Relaxed structures from a DFT study of B on O's site in MgO (Fm-3m)

They can include metastable forms and reference structures, such as a clean host or a free molecule. Learned potentials proposed many of the starting structures, and made any amorphous part.

A periodic cell (BMg80O79, charge +2, atomic moments summing to 0.5 μB), relaxed in r2SCAN:
160
Lattice="-4.204 8.408 8.408 -8.408 8.408 -4.204 -4.204 -8.408 8.408" pbc="T T T"
Mg -8.409 6.251 -2.074
O -6.309 6.303 -2.1
O -8.363 8.448 -1.822
O -4.199 2.1 -0.003
Mg -2.129 2.103 -0.026
Mg -8.419 4.164 0.01
O -6.309 4.194 -0.004
Mg -4.214 4.2 -0.003
O -8.447 6.219 0.034
Mg -6.337 6.251 0.001
Mg -8.683 8.132 0.269
O -4.209 -0.001 2.103
Mg -2.151 -0.005 2.127
O -10.511 2.099 2.092
Mg -8.393 2.097 2.086
O -6.297 2.099 2.092
Mg -4.218 2.104 2.09
O -2.099 2.098 2.102
Mg -10.517 4.2 2.091
O -8.409 4.183 2.113
Mg -6.306 4.193 2.102
O -4.208 4.211 2.095
O -10.521 6.304 2.102
O -6.325 6.321 2.084
Mg -6.34 8.404 2.15
O -10.498 10.494 2.079
Mg -8.416 10.478 2.149
Mg -10.508 12.598 2.088
Mg -8.42 6.232 2.172
Mg -10.586 8.399 2.168
O -8.449 8.37 2.182
Mg -10.471 2.136 4.144
Mg -2.177 -2.174 4.211
Mg -6.312 -2.11 4.203
O -4.23 -2.122 4.201
O -10.513 0.004 4.184
Mg -8.367 0 4.161
O -6.305 -0.008 4.202
Mg -4.238 -0.014 4.211
O -2.187 -0.037 4.235
O -8.373 2.09 4.174
Mg -6.291 2.105 4.19
O -4.209 2.101 4.196
Mg -2.155 2.073 4.199
O -10.519 4.233 4.174
Mg -8.402 4.192 4.213
O -6.301 4.209 4.201
Mg -4.209 4.204 4.198
Mg -10.516 6.315 4.207
O -8.406 6.292 4.225
Mg -6.302 6.302 4.212
O -4.201 6.304 4.193
O -10.524 8.406 4.222
Mg -8.421 8.393 4.238
O -6.311 8.405 4.208
Mg -10.517 10.506 4.212
O -8.411 10.501 4.208
Mg -12.606 12.608 4.205
O -10.506 12.605 4.194
O -12.595 14.747 4.238
Mg -10.347 -0.105 6.143
Mg -12.711 2.264 6.145
Mg -6.31 -4.21 6.302
O -4.214 -4.209 6.299
Mg -8.388 -2.137 6.304
O -6.314 -2.106 6.31
Mg -4.22 -2.106 6.306
O -8.391 0.004 6.314
Mg -6.292 0 6.302
O -4.226 -0.001 6.317
Mg -8.344 2.138 6.271
O -6.296 2.108 6.305
Mg -4.211 2.107 6.304
O -12.609 4.224 6.311
O -8.368 4.237 6.317
Mg -6.283 4.221 6.305
O -4.191 4.211 6.303
Mg -10.472 4.267 6.27
Mg -12.616 6.332 6.298
O -10.507 6.315 6.308
Mg -8.389 6.32 6.313
O -6.285 6.32 6.316
Mg -4.197 6.306 6.294
O -12.619 8.41 6.307
Mg -10.514 8.412 6.312
O -8.398 8.407 6.316
Mg -6.301 8.408 6.302
Mg -12.612 10.503 6.306
O -10.51 10.507 6.303
Mg -8.413 10.503 6.305
O -12.609 12.601 6.308
Mg -10.507 12.59 6.302
O -8.409 12.606 6.307
B -11.67 0.937 7.456
O -4.194 -6.314 8.391
O -6.309 -4.203 8.409
Mg -4.203 -4.166 8.369
O -8.447 -2.069 8.399
Mg -6.307 -2.102 8.409
O -4.213 -2.097 8.408
O -10.795 0.044 8.357
Mg -8.336 0.005 8.403
O -6.301 0.002 8.408
Mg -4.215 0.003 8.422
O -12.564 1.818 8.351
O -8.392 2.095 8.399
Mg -6.283 2.111 8.41
O -4.201 2.104 8.403
O -14.683 4.171 8.392
O -10.52 4.224 8.397
Mg -8.364 4.246 8.404
O -6.29 4.213 8.414
Mg -12.61 4.285 8.396
O -12.616 6.319 8.401
Mg -10.503 6.332 8.406
O -8.396 6.319 8.416
Mg -6.289 6.316 8.418
Mg -12.611 8.414 8.402
O -10.507 8.408 8.405
Mg -8.407 8.412 8.41
O -6.263 8.417 8.445
O -12.614 10.504 8.405
Mg -10.507 10.503 8.403
Mg -10.354 2.262 8.5
Mg -6.34 -4.179 10.503
Mg -8.426 -2.095 10.504
O -6.319 -2.098 10.506
O -8.451 0.007 10.471
Mg -6.304 0 10.512
O -10.522 2.096 10.502
Mg -8.391 2.101 10.532
O -6.312 2.096 10.506
O -12.61 4.166 10.469
Mg -10.514 4.226 10.53
O -8.415 4.2 10.499
Mg -6.304 4.192 10.51
O -14.711 6.297 10.5
Mg -12.613 6.312 10.502
O -10.517 6.303 10.506
Mg -8.418 6.306 10.508
O -6.29 6.317 10.525
Mg -14.706 8.406 10.481
O -12.613 8.404 10.5
Mg -10.508 8.409 10.498
Mg -6.313 -2.091 12.605
Mg -8.415 -0.005 12.605
O -6.318 0 12.6
Mg -10.515 2.096 12.624
O -8.418 2.094 12.604
Mg -6.307 2.095 12.609
Mg -12.616 4.19 12.611
O -10.523 4.194 12.607
Mg -8.426 4.189 12.609
O -6.326 4.181 12.608
Mg -14.709 6.273 12.583
O -12.618 6.299 12.607
O -8.401 0.002 14.698
O -10.51 2.097 14.714
Mg -8.409 2.106 14.691
Mg -8.397 0.004 16.736

A periodic cell (BMg80O79, charge +5), relaxed in r2SCAN:
160
Lattice="-4.204 8.408 8.408 -8.408 8.408 -4.204 -4.204 -8.408 8.408" pbc="T T T"
O -6.3 6.246 -2.109
Mg -8.405 6.273 -2.103
O -8.355 8.455 -2.1
O -4.208 2.119 0.006
Mg -2.135 2.113 -0.013
Mg -8.392 4.199 0.005
O -6.31 4.197 0.007
Mg -4.214 4.199 0.002
Mg -6.314 6.249 0.012
Mg -10.51 6.309 0.007
O -8.409 6.304 -0.015
Mg -8.451 8.358 -0.01
O -10.503 2.097 2.048
Mg -8.392 2.097 2.047
Mg -6.312 0.029 2.103
O -4.219 0.013 2.11
Mg -2.133 -0.001 2.103
O -6.316 2.113 2.11
Mg -4.217 2.116 2.095
O -2.156 2.104 2.099
Mg -10.51 4.219 2.06
O -8.414 4.201 2.091
Mg -6.303 4.204 2.094
O -4.224 4.212 2.115
O -10.497 6.309 2.102
Mg -8.406 6.306 2.091
O -6.317 6.3 2.114
Mg -10.5 8.415 2.094
O -8.385 8.418 2.092
O -10.488 10.514 2.086
Mg -10.498 12.616 2.096
Mg -6.307 8.345 2.182
Mg -8.457 10.514 2.171
Mg -10.511 2.091 3.99
Mg -8.409 -0.051 4.149
Mg -8.414 4.197 4.099
Mg -10.502 6.387 4.146
O -2.103 -4.199 4.203
Mg -6.308 -2.096 4.233
O -4.208 -2.092 4.22
Mg -12.585 0.017 4.206
O -6.32 0.012 4.219
Mg -4.198 0.013 4.219
O -2.1 -0.001 4.19
O -8.449 2.101 4.205
Mg -6.237 2.107 4.151
O -4.201 2.108 4.209
Mg -2.141 2.097 4.206
O -10.503 4.163 4.205
Mg -4.187 4.211 4.197
O -12.597 6.307 4.223
Mg -6.311 6.293 4.225
O -4.215 6.31 4.209
Mg -12.584 8.417 4.202
O -10.49 8.425 4.197
Mg -8.403 8.434 4.211
O -6.307 8.396 4.232
O -12.57 10.516 4.202
Mg -10.494 10.52 4.211
O -8.398 10.52 4.213
Mg -12.543 12.62 4.211
O -10.48 12.61 4.187
O -12.579 14.729 4.207
O -10.491 0.05 4.253
O -12.547 2.112 4.258
O -6.352 4.188 4.26
O -8.423 6.265 4.254
Mg -8.111 1.893 6.101
Mg -10.718 4.509 6.097
O -8.399 -4.21 6.313
Mg -6.309 -4.204 6.321
O -4.192 -4.203 6.321
Mg -8.392 -2.157 6.303
O -6.303 -2.098 6.323
Mg -4.192 -2.101 6.313
Mg -10.517 -0.22 6.292
Mg -6.231 -0.057 6.312
O -8.451 -0.002 6.307
O -4.185 0 6.315
Mg -12.824 2.092 6.289
O -6.238 2.117 6.325
Mg -4.145 2.099 6.302
O -12.612 4.165 6.302
Mg -6.146 4.209 6.304
O -4.159 4.215 6.307
O -6.345 6.265 6.333
Mg -4.168 6.318 6.302
Mg -12.678 6.391 6.3
O -10.495 6.383 6.317
Mg -8.403 6.469 6.302
O -12.627 8.434 6.293
Mg -6.289 8.436 6.316
Mg -10.512 8.475 6.296
O -8.395 8.452 6.313
Mg -12.582 10.516 6.311
O -10.503 10.525 6.303
Mg -8.408 10.53 6.316
O -12.603 12.605 6.303
Mg -10.495 12.594 6.311
O -8.706 3.909 6.429
B -9.301 3.318 7.512
O -8.705 2.238 8.111
O -10.387 3.909 8.102
O -6.304 -4.205 8.418
Mg -4.248 -4.205 8.366
O -8.417 -2.117 8.408
Mg -6.31 -2.112 8.409
Mg -8.419 -0.115 8.399
O -10.507 -0.003 8.362
O -6.351 0.05 8.389
O -12.606 2.102 8.354
Mg -6.149 2.1 8.411
Mg -12.715 4.198 8.388
O -6.252 4.192 8.387
O -12.564 6.267 8.376
O -8.426 6.361 8.388
Mg -6.206 6.402 8.396
Mg -10.517 6.469 8.406
Mg -12.623 8.436 8.392
O -6.287 8.431 8.42
O -10.514 8.453 8.409
Mg -8.405 8.474 8.418
Mg -14.708 10.507 8.408
O -12.623 10.516 8.387
Mg -10.507 10.529 8.403
Mg -10.714 1.893 8.702
Mg -8.066 4.547 8.744
Mg -6.359 -4.186 10.496
Mg -8.42 -2.113 10.519
O -6.321 -2.088 10.501
O -8.436 0.047 10.465
Mg -6.327 0.018 10.498
O -6.362 2.126 10.459
O -12.557 4.187 10.453
O -14.688 6.311 10.497
Mg -12.599 6.297 10.488
O -10.493 6.267 10.464
O -6.323 6.292 10.482
Mg -14.705 8.39 10.469
O -12.609 8.403 10.492
O -10.496 2.116 10.576
O -8.432 4.191 10.556
Mg -6.218 4.194 10.594
Mg -8.426 6.397 10.6
Mg -8.414 2.098 10.659
Mg -10.518 4.21 10.665
O -6.312 -4.201 12.596
Mg -6.318 -2.093 12.6
Mg -8.41 -0.011 12.634
O -6.311 -0.001 12.588
O -8.41 2.1 12.643
Mg -12.612 4.202 12.638
Mg -14.693 6.272 12.588
O -12.601 6.298 12.602
Mg -10.52 2.097 12.672
O -10.505 4.212 12.653
Mg -8.403 4.216 12.666
O -8.394 -0.001 14.731
O -10.491 2.108 14.739
Mg -8.415 2.101 14.698

A periodic cell (BMg80O79, charge +4, atomic moments summing to 0.4 μB), relaxed in r2SCAN:
160
Lattice="-4.204 8.408 8.408 -8.408 8.408 -4.204 -4.204 -8.408 8.408" pbc="T T T"
O -4.203 4.194 -2.091
Mg -8.408 6.186 -2.098
O -6.316 6.254 -2.096
O -8.198 8.62 -1.918
O -4.215 2.098 0.006
Mg -2.163 2.103 -0.044
Mg -8.421 4.154 0.005
O -6.317 4.177 0.007
Mg -4.217 4.189 0.001
Mg -6.317 6.186 0.001
O -8.409 6.258 0
Mg -8.667 8.144 0.258
O -4.231 -0.001 2.106
Mg -2.218 0.002 2.106
O -10.515 2.1 2.065
Mg -8.404 2.095 2.078
O -6.328 2.101 2.116
Mg -4.254 2.11 2.093
O -2.152 2.099 2.108
Mg -10.516 4.204 2.081
O -8.423 4.186 2.119
Mg -6.32 4.187 2.112
O -4.23 4.217 2.099
O -10.503 6.306 2.099
O -6.334 6.344 2.067
O -8.409 8.407 2.144
O -10.47 10.494 2.055
Mg -10.503 12.599 2.083
Mg -8.412 6.236 2.176
Mg -10.574 8.41 2.165
Mg -6.319 8.409 2.216
Mg -8.411 10.505 2.216
Mg -10.506 2.106 4.04
Mg -2.171 -2.169 4.2
Mg -6.312 -2.101 4.21
O -4.218 -2.109 4.201
O -10.516 0.023 4.195
Mg -8.371 0 4.16
O -6.319 0.001 4.212
Mg -4.247 -0.009 4.209
O -2.144 0.001 4.199
O -12.584 2.1 4.199
Mg -6.296 2.104 4.198
O -4.227 2.105 4.201
Mg -2.217 2.1 4.197
Mg -8.416 4.191 4.223
O -6.324 4.205 4.213
Mg -4.224 4.213 4.2
O -12.609 6.311 4.204
Mg -10.516 6.331 4.207
O -8.417 6.294 4.23
Mg -6.311 6.299 4.227
O -4.214 6.305 4.192
O -10.512 8.414 4.211
O -6.313 8.402 4.229
O -12.598 10.509 4.194
Mg -10.516 10.507 4.222
O -8.409 10.506 4.229
Mg -12.601 12.595 4.195
O -10.502 12.596 4.189
O -12.591 14.753 4.246
O -8.457 2.092 4.256
O -10.522 4.163 4.25
Mg -8.42 8.401 4.253
Mg -10.322 -0.246 6.114
Mg -12.857 2.299 6.116
Mg -6.305 -4.207 6.31
O -4.2 -4.204 6.306
Mg -8.364 -2.164 6.309
O -6.31 -2.102 6.314
Mg -4.213 -2.102 6.306
O -8.406 0.025 6.313
Mg -6.273 -0.009 6.305
O -4.206 -0.001 6.306
Mg -8.245 2.108 6.306
O -6.271 2.108 6.31
Mg -4.206 2.107 6.309
O -12.59 4.218 6.308
O -8.451 4.164 6.323
Mg -6.279 4.22 6.311
O -4.188 4.209 6.3
Mg -10.507 4.377 6.303
O -10.509 6.349 6.31
Mg -8.393 6.333 6.321
O -6.3 6.305 6.325
Mg -4.2 6.301 6.293
Mg -12.627 6.356 6.298
O -12.62 8.417 6.302
Mg -10.516 8.423 6.316
O -8.398 8.41 6.327
Mg -6.307 8.406 6.308
Mg -12.61 10.5 6.307
O -10.511 10.502 6.308
Mg -8.418 10.504 6.313
O -12.614 12.585 6.302
Mg -10.505 12.562 6.301
B -11.643 0.973 7.437
O -10.697 0.213 8.198
O -12.402 1.924 8.193
O -6.307 -4.206 8.423
Mg -4.204 -4.155 8.367
O -8.458 -2.061 8.394
Mg -6.302 -2.097 8.407
Mg -8.32 0.008 8.402
O -6.299 0.005 8.403
Mg -4.209 0.007 8.418
O -8.403 2.103 8.381
Mg -6.262 2.11 8.421
O -14.677 4.165 8.385
O -10.514 4.218 8.381
O -6.292 4.213 8.41
Mg -12.607 4.304 8.397
Mg -8.358 4.256 8.408
O -12.617 6.322 8.4
O -8.4 6.317 8.417
Mg -6.29 6.319 8.419
Mg -10.508 6.355 8.419
Mg -12.616 8.415 8.399
O -10.516 8.416 8.415
Mg -8.428 8.413 8.409
O -12.621 10.5 8.405
Mg -10.521 10.5 8.407
O -6.26 8.424 8.456
Mg -10.321 2.3 8.648
Mg -6.377 -4.147 10.507
Mg -8.433 -2.087 10.503
O -6.323 -2.092 10.499
O -8.462 0.016 10.466
Mg -6.301 0.004 10.51
O -6.313 2.098 10.502
O -12.6 4.162 10.466
O -8.418 4.2 10.498
Mg -6.306 4.189 10.508
O -14.712 6.297 10.494
Mg -12.616 6.316 10.504
O -10.524 6.308 10.511
Mg -8.427 6.308 10.511
O -6.269 6.343 10.525
Mg -14.708 8.396 10.463
O -12.623 8.411 10.508
Mg -10.52 8.412 10.505
O -10.523 2.098 10.555
Mg -8.365 2.103 10.564
Mg -10.516 4.255 10.568
Mg -6.318 -2.089 12.6
Mg -8.41 -0.004 12.619
O -6.322 -0.003 12.593
O -8.416 2.099 12.611
Mg -6.304 2.094 12.603
Mg -12.613 4.197 12.627
O -10.52 4.206 12.623
Mg -8.421 4.198 12.615
O -6.317 4.195 12.602
Mg -14.713 6.241 12.555
O -12.628 6.307 12.618
Mg -10.511 2.106 12.653
O -8.402 -0.001 14.704
O -10.505 2.1 14.726
Mg -8.417 2.107 14.678
Mg -8.398 0.006 16.724

A periodic cell (BMg39O38, charge +5), relaxed in HSE06:
78
Lattice="-6.306 4.204 6.306 -6.306 -6.306 4.204 6.306 4.204 6.306" pbc="T T T"
O -2.095 -2.117 2.117
Mg -2.117 -0.017 2.144
O 0.042 0.037 2.132
Mg -4.215 -4.224 3.995
Mg -2.124 -2.14 4.125
O -4.226 -2.161 4.204
O -2.125 -0.059 4.248
Mg -0.055 -0.061 4.209
Mg -4.2 0.051 4.165
O -4.183 2.117 4.214
Mg -2.134 2.101 4.209
O -0.017 2.092 4.166
Mg 1.887 1.899 4.477
Mg -4.43 -1.819 6.095
Mg -6.523 -4.221 6.303
O -6.329 -2.15 6.286
O -0.038 -0.038 6.297
Mg -6.374 0.071 6.28
O -4.211 0.058 6.297
Mg -2.111 0.117 6.293
O -6.354 2.138 6.268
Mg -4.21 2.12 6.29
O -2.112 2.127 6.306
Mg -0.055 2.117 6.346
Mg -2.114 4.175 6.263
O -2.405 -2.4 6.421
O 2.096 2.112 6.354
Mg -6.229 4.201 6.399
Mg 2.095 4.197 6.436
O 4.19 4.19 6.361
B -2.998 -2.984 7.502
O -4.085 -2.399 8.087
O -8.428 -2.098 8.387
Mg -6.414 -2.123 8.379
Mg -8.399 -0.017 8.374
O -6.279 -0.049 8.364
O -2.107 0.017 8.383
Mg -4.208 0.089 8.379
Mg 0.059 0.061 8.362
Mg -6.323 2.077 8.415
O -4.226 2.068 8.404
Mg -2.098 2.098 8.404
O -0.009 2.1 8.408
Mg 2.095 2.1 8.412
Mg -4.207 4.006 8.419
O -2.136 4.205 8.409
Mg 0.048 4.154 8.422
O 2.105 4.186 8.441
Mg -1.765 -1.804 8.742
O -2.399 6.457 10.21
O -4.193 -0.063 10.445
Mg -6.247 -0.029 10.435
O -6.277 -2.112 10.471
O -8.444 -0.017 10.498
O 0.02 -0.023 10.538
O -6.346 2.057 10.537
Mg -4.218 2.065 10.51
O -2.122 2.083 10.497
Mg -0.051 2.08 10.473
Mg -2.118 4.106 10.492
O -4.214 4.199 10.471
O -0.037 4.237 10.504
Mg 0.126 6.31 10.505
O -10.501 -2.049 10.574
Mg -2.144 0.055 10.567
Mg -8.117 -0.203 12.401
O -6.241 -0.004 12.612
Mg -4.189 -0.009 12.61
O -2.161 -0.017 12.621
Mg -6.178 2.088 12.595
O -4.181 2.092 12.583
Mg -2.133 2.114 12.601
Mg -4.195 4.155 12.631
O -2.12 4.252 12.554
Mg -2.116 6.313 12.733
O -6.251 2.092 14.693
Mg -4.174 2.09 14.689
O -4.197 4.198 14.656

A periodic cell (BMg39O38, charge +4, net moment 1 μB), relaxed in HSE06:
78
Lattice="-6.306 4.204 6.306 -6.306 -6.306 4.204 6.306 4.204 6.306" pbc="T T T"
O -2.056 -2.061 2.125
Mg -2.191 0.015 2.108
O 0.223 0.225 2.285
B 0.97 0.974 3.238
O 0.227 1.936 3.975
Mg -4.197 -4.206 4.051
Mg -2.155 -2.164 4.205
O -4.208 -2.144 4.24
Mg -4.221 0.02 4.191
O -2.144 0.01 4.202
O -4.211 2.129 4.187
Mg -2.192 2.113 4.182
Mg -0.26 -0.252 4.442
Mg 2.314 2.304 4.429
Mg -6.537 -3.997 6.108
O -6.281 -2.075 6.29
O -2.123 -2.128 6.295
Mg -4.195 -1.944 6.291
Mg -6.308 0.039 6.29
O -4.206 0.044 6.298
Mg -2.144 0.031 6.347
O -0.001 0.014 6.327
Mg -4.201 2.086 6.256
O -2.061 2.113 6.264
O 2.116 2.119 6.341
O -6.283 2.16 6.344
O 4.247 4.22 6.333
Mg 0.017 2.111 6.388
Mg -3.994 3.99 8.205
O -8.363 -2.121 8.365
O -4.187 -2.085 8.372
Mg -2.052 -2.06 8.391
Mg -6.282 -2.02 8.373
Mg -8.39 0.007 8.386
O -6.307 0.004 8.393
Mg -4.194 0.01 8.401
O -2.092 0.009 8.402
Mg 0.003 0.01 8.399
Mg -6.287 2.024 8.417
O -4.189 2.08 8.404
Mg -2.048 2.076 8.409
O 0.017 2.11 8.418
Mg 2.117 2.123 8.417
O -2.072 4.232 8.396
Mg 0.035 4.207 8.398
O 2.095 4.206 8.413
O -4.378 4.437 10.288
Mg -8.35 -2.102 10.446
O -10.495 -2.073 10.486
O -6.28 -2.135 10.452
Mg -4.198 -2.058 10.547
O -8.437 -0.02 10.533
Mg -6.294 -0.022 10.495
O -4.205 -0.01 10.492
Mg -2.141 0.003 10.463
O 0.023 0.008 10.495
Mg -4.202 2.018 10.495
O -6.302 2.065 10.505
O -2.124 2.149 10.495
Mg 0.016 2.151 10.474
Mg -2.003 4.235 10.489
O 0.023 4.23 10.509
O -2.071 6.324 10.482
Mg 0.034 6.322 10.512
Mg -8.244 0.004 12.599
O -6.263 -0.002 12.595
Mg -4.213 0.013 12.598
O -2.142 0.013 12.598
Mg -6.278 2.064 12.649
O -4.21 2.164 12.556
Mg -2.147 2.173 12.584
O -2.124 4.247 12.565
Mg -4.204 4.236 12.679
Mg -2.04 6.335 12.666
O -6.285 2.117 14.693
Mg -4.185 2.108 14.676
O -4.18 4.215 14.687
Mg -6.284 2.125 16.726

A periodic cell (BMg39O38, charge +3), relaxed in HSE06:
78
Lattice="-6.306 4.204 6.306 -6.306 -6.306 4.204 6.306 4.204 6.306" pbc="T T T"
O -2.061 -2.065 2.12
Mg -2.155 0.019 2.115
O 0.171 0.172 2.3
B 1.053 1.054 3.148
O 0.172 1.907 4.027
Mg -4.202 -4.209 4.09
O -4.209 -2.138 4.234
Mg -2.142 -2.149 4.21
Mg -4.213 0.013 4.194
O -2.14 -0.005 4.21
O -4.2 2.121 4.184
Mg -2.154 2.1 4.177
Mg -0.2 -0.196 4.393
Mg 2.303 2.294 4.38
Mg -6.487 -4.005 6.114
O -6.295 -2.063 6.289
O -2.128 -2.132 6.305
Mg -4.203 -1.989 6.301
Mg -6.305 0.037 6.293
O -4.205 0.03 6.3
Mg -2.133 0.016 6.334
O -0.008 0 6.33
Mg -4.194 2.086 6.259
O -2.061 2.109 6.263
O 2.123 2.123 6.327
O -6.282 2.154 6.341
Mg 0.023 2.099 6.351
Mg -4.002 4.036 8.211
O -8.361 -2.119 8.368
O -4.185 -2.072 8.392
Mg -2.05 -2.06 8.398
Mg -6.28 -2.033 8.375
Mg -8.394 0.011 8.389
O -6.307 0.011 8.397
Mg -4.195 0.016 8.401
O -2.093 0.011 8.401
Mg 0.006 0.009 8.396
Mg -6.284 2.058 8.424
O -4.183 2.093 8.395
Mg -2.051 2.082 8.399
O 0.021 2.11 8.404
Mg 2.121 2.12 8.412
O -2.06 4.218 8.392
Mg 0.035 4.208 8.393
O 2.106 4.209 8.409
O -4.399 4.381 10.338
Mg -8.351 -2.105 10.446
O -10.492 -2.087 10.472
O -6.281 -2.13 10.455
Mg -4.193 -2.06 10.54
O -2.059 -2.084 10.536
O -8.433 -0.019 10.529
Mg -6.296 -0.012 10.499
O -4.203 0.003 10.495
Mg -2.134 0.012 10.469
O 0.011 0.013 10.481
O -6.313 2.066 10.515
Mg -4.211 2.057 10.491
O -2.122 2.151 10.492
Mg 0.013 2.153 10.468
Mg -2.024 4.235 10.489
O 0.02 4.228 10.506
O -2.061 6.323 10.499
Mg 0.034 6.322 10.51
Mg -8.289 -0.003 12.607
O -6.276 -0.003 12.598
Mg -4.208 0.016 12.597
O -2.125 0.02 12.593
Mg -6.289 2.072 12.638
O -4.206 2.156 12.564
Mg -2.138 2.165 12.585
O -2.123 4.243 12.569
Mg -4.211 4.236 12.653
Mg -2.047 6.333 12.656
O -6.283 2.113 14.699
Mg -4.183 2.107 14.678
O -4.181 4.215 14.691
Mg -6.282 2.125 16.749

A periodic cell (BMg39O38, charge +2, net moment 1 μB), relaxed in HSE06:
78
Lattice="-6.306 4.204 6.306 -6.306 -6.306 4.204 6.306 4.204 6.306" pbc="T T T"
O -2.067 -2.067 2.095
Mg -2.132 0.021 2.119
O 0.065 0.066 2.367
B 0.957 0.952 3.236
Mg -4.162 -4.17 4.132
O 0.078 1.841 4.116
Mg -2.15 -2.155 4.19
O -4.208 -2.068 4.155
Mg -4.208 0.018 4.181
O -2.163 -0.01 4.222
O -4.196 2.122 4.184
Mg -2.134 2.09 4.178
Mg 2.276 2.273 4.28
Mg -0.255 -0.25 4.459
Mg -6.393 -4.026 6.136
O -6.29 -2.067 6.288
O -2.051 -2.054 6.299
Mg -4.158 -2.035 6.257
Mg -6.29 0.034 6.291
O -4.205 0.028 6.3
Mg -4.193 2.1 6.27
O -2.072 2.115 6.273
Mg 0.023 2.094 6.329
O 2.124 2.127 6.287
O -6.283 2.152 6.332
Mg -2.144 0.027 6.355
O -0.011 -0.002 6.368
Mg -4.02 4.124 8.232
O -8.356 -2.121 8.366
O -4.188 -2.073 8.388
Mg -2.054 -2.053 8.393
Mg -6.278 -2.018 8.371
Mg -8.384 0.018 8.375
O -6.287 0.022 8.38
Mg -4.191 0.023 8.396
O -2.094 0.024 8.417
Mg 0.019 0.017 8.407
Mg -6.286 2.082 8.428
O -4.182 2.125 8.396
Mg -2.061 2.101 8.399
O 0.017 2.122 8.394
Mg 2.121 2.13 8.388
O -2.064 4.222 8.396
Mg 0.03 4.22 8.382
O 2.111 4.228 8.381
Mg -8.348 -2.098 10.446
O -6.274 -2.127 10.447
O -4.467 4.28 10.433
O -10.493 -2.084 10.479
Mg -4.183 -2.064 10.515
O -2.052 -2.081 10.527
O -8.366 -0.02 10.453
Mg -6.289 -0.006 10.493
O -4.195 0.015 10.492
Mg -2.119 0.018 10.482
O 0.015 0.01 10.486
O -6.32 2.043 10.529
Mg -4.218 2.083 10.495
O -2.115 2.156 10.494
Mg 0.025 2.155 10.461
Mg -2.015 4.236 10.49
O 0.024 4.233 10.502
O -2.068 6.321 10.497
Mg 0.029 6.32 10.502
Mg -8.338 0.039 12.564
O -6.282 -0.003 12.599
Mg -4.197 0.017 12.594
O -2.089 0.022 12.59
O -4.197 2.142 12.581
Mg -2.12 2.149 12.585
Mg -4.217 4.236 12.635
O -2.118 4.236 12.566
Mg -2.059 6.333 12.632
Mg -6.279 2.062 12.658
O -6.281 2.111 14.709
Mg -4.177 2.114 14.69
O -4.173 4.219 14.69
Mg -6.28 2.121 16.746

A periodic cell (BMg39O38, charge +1, net moment 2 μB), relaxed in HSE06:
78
Lattice="-6.306 4.204 6.306 -6.306 -6.306 4.204 6.306 4.204 6.306" pbc="T T T"
O -2.101 -2.105 2.117
Mg -2.116 -0.011 2.107
O 0.025 0.028 2.096
Mg -4.24 -4.24 4.029
O -4.209 -2.13 4.229
Mg -2.11 -2.112 4.219
Mg -4.204 0.014 4.19
O -2.102 0.002 4.202
Mg 0.01 0.015 4.186
O -4.201 2.101 4.198
Mg -2.115 2.108 4.212
O 0.029 2.114 4.172
Mg 2.14 2.143 4.376
Mg -6.482 -4.168 6.268
B -4.203 -4.202 6.305
O -6.333 -2.073 6.304
O -2.124 -2.125 6.309
Mg -4.237 -1.929 6.336
Mg -6.33 0.024 6.302
O -4.207 0.036 6.302
Mg -2.089 0.017 6.295
O 0.001 0.008 6.288
O -6.3 2.11 6.321
Mg -4.201 2.09 6.287
O -2.093 2.105 6.301
Mg -0.007 2.11 6.316
O 2.106 2.112 6.341
O -4.203 4.179 6.279
Mg -2.099 4.203 6.304
O 4.203 4.207 6.315
O -8.408 -2.099 8.405
Mg -6.307 -2.097 8.407
O -4.203 -2.072 8.432
Mg -2.098 -2.102 8.408
Mg -8.399 -0.003 8.395
O -6.313 0.002 8.41
Mg -4.205 0.016 8.424
O -2.105 -0.003 8.39
Mg -0.02 -0.005 8.38
Mg -6.317 2.09 8.416
O -4.199 2.071 8.409
Mg -2.076 2.082 8.409
O 0.011 2.092 8.41
Mg 2.104 2.107 8.403
Mg -4.169 4.035 8.375
O -2.072 4.18 8.407
Mg 0.024 4.18 8.41
O 2.105 4.197 8.416
O -6.304 -2.1 10.51
Mg -4.204 -2.076 10.532
Mg -0.002 -2.098 10.507
O -8.435 -0.007 10.539
Mg -6.291 -0.001 10.499
O -4.205 0.006 10.512
Mg -2.123 0 10.485
O -0.027 0.001 10.481
O -6.304 2.105 10.509
Mg -4.201 2.093 10.521
O -2.107 2.104 10.508
Mg -0.004 2.103 10.511
O -4.196 4.237 10.482
Mg -2.095 4.208 10.506
O 0.007 4.207 10.509
O -2.072 6.31 10.536
Mg 0.024 6.311 10.532
Mg -8.23 -0.031 12.647
O -6.264 -0.001 12.612
Mg -4.203 0.002 12.61
O -2.142 0.005 12.609
Mg -6.29 2.118 12.604
O -4.205 2.114 12.601
Mg -2.124 2.131 12.607
Mg -4.204 4.204 12.614
O -2.111 4.219 12.607
Mg -2.079 6.315 12.637
O -6.302 2.104 14.702
Mg -4.202 2.08 14.689
O -4.205 4.198 14.676
